La6InPb3 (Pmm2)

La6InPb3 was modelled from La3In2 (Immm) by replacing 75% of the In by Tl in an ordered pattern, then replacing Tl by Pb. Relaxed with PBEsol (Quantum ESPRESSO) in place of PBEsol (our DFT code), this cell has proportions that differ by 2%, so its geometry is uncertain.

PBEsol: plane-wave DFT (our DFT code), gave the structure
HSE06: hybrid DFT (our DFT code), relaxed for itself
PET-MAD-S 1.6: machine-learned potential, relaxed for itself
r2SCAN: meta-GGA DFT (our DFT code), relaxed for itself

Computing times, on virtual CPUs of a shared AMD EPYC server
Method | k-points | One run
PBEsol (our DFT code) | 6×4×4 | 1.8 min on 1 CPU
r2SCAN (our DFT code) | 6×4×4 | 2.4 min on 1 CPU
HSE06 (our DFT code) | 6×4×4 | 2.3 min on 16 CPUs
HISS (our DFT code) | 6×4×4 | 2.5 min on 12 CPUs
PET-MAD-S 1.6 | n/a | under 1 s on 1 CPU
One run is the wall time to compute the 10-atom cell from scratch, at fixed geometry with those k-points, plus any analysis of its bands, orbitals and charges, which differs between methods.

HSE06 tends to make a metal's bands too wide and its moments too large, so a GGA is often nearer to measurement. The density of states is a broadened average over interpolated bands, and can be 20% or more from the value at the Fermi level itself.

Orthorhombic, Pmm2 (No. 25), with a = 5.002 Å, b = 8.777 Å, c = 7.357 Å
Pb 1b (0, 1/2, 0.211), 1c (1/2, 0, 0.708), 1b (0, 1/2, 0.787)
In 1c (1/2, 0, 0.293)
La 1a (0, 0, 0.006), 1d (1/2, 1/2, 0.499), 2h (1/2, 0.303, 0.000), 2g (0, 0.195, 0.498)

At 0 K, PBEsol finds no imaginary vibration at the zone centre, though r2SCAN finds it unstable, with imaginary vibration at the zone centre (down to 26i cm⁻¹).

Formation energy (eV/atom): PBEsol gives −0.504, HSE06 gives −0.643, PET-MAD-S 1.6 gives −0.644, r2SCAN gives −0.646
Volume per atom (Å³): PBEsol gives 32.30, HSE06 gives 34.46, PET-MAD-S 1.6 gives 33.69, r2SCAN gives 34.46
Bulk modulus (GPa): PBEsol gives 41, PET-MAD-S 1.6 gives 43
Density of states at E_F (states/eV per atom): PBEsol gives 1.17, HSE06 gives 0.73, r2SCAN gives 0.90
Shear modulus (GPa): PBEsol gives 18, PET-MAD-S 1.6 gives 19
Debye temperature from elasticity (K): PBEsol gives 157, PET-MAD-S 1.6 gives 161
Highest phonon at Γ (cm⁻¹): PBEsol gives 134, PET-MAD-S 1.6 gives 132, r2SCAN gives 134

It has no band gap in PBEsol, and the states at the Fermi level are mainly La d. It has none in HSE06 or HISS either.